Computed properties of Ag6ZnSn2 (Immm)

The starting structure is a calculated one from the Alexandria database (agm003488749).

We optimised the atoms and lattice with plane-wave r2SCAN in our DFT code, keeping the symmetry. For comparison we relaxed it with PBEsol (our DFT code) and the machine-learned potential PET-OMat-S.

Computing times, on virtual CPUs of a shared AMD EPYC server
Method | k-points | One run
r2SCAN (our DFT code) | 11×11×11 | 2.6 min on 4 CPUs
r2SCAN (VASP) | 11×11×11 | not given
PBEsol (our DFT code) | 11×11×11 | 1.8 min on 2 CPUs
TM (VASP) | 11×11×11 | not given
HSE06 (our DFT code) | 10×10×10 | 2 min on 16 CPUs
PET-OMat-S | n/a | under 1 s on 1 CPU
One run is the wall time to compute the 9-atom cell from scratch, at fixed geometry with those k-points, plus any analysis of its bands, orbitals and charges, which differs between methods.

The density of states is a broadened average over interpolated bands, and can be 20% or more from the value at the Fermi level itself.

Property | r2SCAN | PBEsol | PET-OMat-S
Formation energy (eV/atom) | 0.077 | 0.027 | 0.021
Volume per atom (Å³) | 19.36 | 18.69 | 19.96
Bulk modulus (GPa) | n/a | 89 | 72
Density of states at E_F (states/eV per atom) | 0.31 | 0.32 | n/a
Shear modulus (GPa) | n/a | 18 | 15
Debye temperature from elasticity (K) | n/a | 176 | 165
Highest phonon at Γ (cm⁻¹) | n/a | 186 | 158

It has no band gap in r2SCAN. It has none in HSE06 either.

At 0 K, PBEsol finds no imaginary vibration at the zone centre. In r2SCAN it is unstable against its elements.

The crystal is orthorhombic (Immm). Its primitive cell in extended XYZ format, in Å:
9
Lattice="3.0876 0 0 0 8.0333 0 -1.5438 -4.0166 7.0241" pbc="T T T"
Zn 1.544 0 0
Ag 0 2.251 0
Ag 0 5.782 0
Ag 0 2.575 4.707
Ag 1.544 1.442 2.317
Ag 0 -2.575 4.707
Ag 1.544 6.592 2.317
Sn 1.544 0 4.783
Sn 0 4.017 2.241